Computed properties of K3Na5S4 (P-43m)

K3Na5S4 was derived from Na2S (Fm-3m) by replacing 37.5% of the Na by K in an ordered pattern.

VASP relaxed the cell in PBEsol, with PBE PAW potentials (Na_pv, S, K_sv), a 450 eV cutoff, Gaussian smearing of 0.02 eV. That geometry also served for r2SCAN+D4 (VASP). A copy was also relaxed with the machine-learned potential PET-OMAD-S and LDA (Quantum ESPRESSO).

Computing times, on virtual CPUs of a shared Intel Xeon server
Method | k-points | One run
PBEsol (VASP) | 4×4×4 | not given
LDA (Quantum ESPRESSO) | 4×4×4 | 3.4 min on 2 CPUs
r2SCAN+D4 (VASP) | 4×4×4 | not given
PET-OMAD-S | n/a | under 1 s on 1 CPU
One run is the wall time to compute the 12-atom cell from scratch, at fixed geometry with those k-points, plus any analysis of its bands, orbitals and charges, which differs between methods.

A machine-learned potential finds that this structure, once disturbed, distorts and gains at least 9 meV per atom. The formation energy's elemental references include the S8 molecule.

The crystal is cubic, P-43m (No. 215), with a = 6.859 Å. Its sites are K 3c (0, 1/2, 1/2); Na 1a (0, 0, 0), 3d (0, 0, 1/2), 1b (1/2, 1/2, 1/2); S 4e (0.240, 0.240, 0.240).

Band gap (eV): PBEsol gives 2.33, r2SCAN+D4 gives 2.92, LDA gives 2.36
Formation energy (eV/atom): PBEsol gives −1.022
Volume per atom (Å³): PBEsol gives 26.89, PET-OMAD-S gives 26.90, LDA gives 25.36
Harmonic-mean electron mass (m_e): PBEsol gives 0.309, r2SCAN+D4 gives 0.338, LDA gives 0.300
Mean electronic permittivity: PBEsol gives 3.46

In PBEsol the gap is nearly direct in this ordered cell; the valence edge is mainly S p; the conduction edge is mainly Na s and S s.

At 0 K, PBEsol finds it unstable against strain, though PBEsol in the program GPAW finds no imaginary vibration at the zone centre.